AlB5N3P3 (P3m1)

The starting structure is that of BN (P6_3/mmc), with 1/2 of the N replaced by P and 1/6 of the B replaced by Al in one ordered arrangement.

Method
The geometry is from rev-vdW-DF2 (VASP, 520 eV cutoff) under symmetry constraints.

Computing times, on virtual CPUs of a shared server
Method | k-points | One run
rev-vdW-DF2 (VASP) | 12×12×2 | 2.3 min on 8 CPUs
r2SCAN (VASP) | 12×12×2 | 16 min on 4 CPUs
One run is the wall time to compute the 12-atom cell from scratch, at fixed geometry with those k-points, plus any analysis of its bands, orbitals and charges, which differs between methods.

A machine-learned potential finds that this structure, once disturbed, distorts and gains at least 276 meV per atom. The formation energy's elemental references include orthorhombic P.

Structure
The crystal is trigonal (P3m1). Its primitive cell in POSCAR format:
AlB5N3P3
1.0
3.0131 0 0
-1.5066 2.6094 0
0 0 20.2109
B N Al P
5 3 1 3
Direct
0 0 0.2534
0 0 0.0867
0 0 0.5782
0 0 0.4156
0 0 0.9185
0.3333 0.6667 0.2536
0.6667 0.3333 0.4154
0.6667 0.3333 0.7473
0 0 0.7476
0.6667 0.3333 0.0899
0.3333 0.6667 0.581
0.3333 0.6667 0.9127

Al has 3 N at 1.74 Å.

Properties
Method | Formation energy (eV/atom) | Volume per atom (Å³)
rev-vdW-DF2 | −0.020 | 13.24

It has no band gap in rev-vdW-DF2. The tight-binding model GFN1-xTB has no result, as it relaxes the crystal to another structure.